Crystal record: Zr2CB (P-3m1)

Zr2CB was modelled from Zr2CN (P-3m1; itself made from ZrN by substitution) by replacing N by B.

Structure relaxed by PBEsol in our DFT code. Relaxed separately: the machine-learned potential PET-OMat-S.

Computing times, on virtual CPUs of a shared Intel Xeon (Granite Rapids) server
Method | k-points | One run
PBEsol (our DFT code) | 13×13×7 | 28 s on 1 CPU
r2SCAN (our DFT code) | 13×13×7 | 16 s on 1 CPU
PET-OMat-S | n/a | under 1 s on 1 CPU
One run is the wall time to compute the 4-atom cell from scratch, at fixed geometry with those k-points, plus any analysis of its bands, orbitals and charges, which differs between methods.

The formation energy's elemental references include diamond-cubic C. The plasma energy is the unscreened one, from the bands' slopes on the Fermi surface, which was sampled on a fine grid of its own, and not on the k-mesh. It is not the plasmon's energy, which is shifted by transitions between bands. Among metals that have been measured, Drude fits to optical data mostly come within 10% of such values for simple and noble metals. They are up to about 40% lower for transition metals and their compounds, and lower still for strongly correlated ones. The mean over directions is a root mean square, and can be far from the value in any one direction: here the values in the basal plane and along c differ by a factor of up to 1.7. The product ρλ of resistivity and mean free path follows from the Fermi surface alone, which was sampled on a fine grid of its own, and not on the k-mesh. It assumes one mean free path λ for all electrons, and gives neither ρ nor λ by itself. The smaller it is, the less resistivity a thin film's or wire's surfaces add. As a guide to real films it is rough: among metals that have been measured, fits to resistivity against thickness match it for some, and are larger for most, at times tenfold. The mean over directions is a harmonic one, and can be far from the value in any one direction: here the values in the basal plane and along c differ by a factor of up to 2.1.

The crystal is trigonal (P-3m1). Its primitive cell in POSCAR format:
Zr2CB
1.0
3.4492 0 0
-1.7246 2.9871 0
0 0 5.223
C B Zr
1 1 2
Direct
0 0 0
0 0 0.5
0.3333 0.6667 0.2405
0.6667 0.3333 0.7595

Method | Formation energy (eV/atom) | Volume per atom (Å³) | Drude plasma energy (mean over directions), in eV | Resistivity times mean free path, ρλ (mean over directions), in 10⁻¹⁶ Ω m²
PBEsol | −0.602 | 13.45 | 4.93 | 11.7
PET-OMat-S | −0.591 | 13.82 | n/a | n/a

It has no band gap in PBEsol, and the states at the Fermi level are mainly Zr d and B p.

At 0 K, PBEsol finds an imaginary vibration in a supercell of 72 atoms, which may only come from too few k-points, though PBEsol in the program VASP finds no imaginary vibration at the zone centre.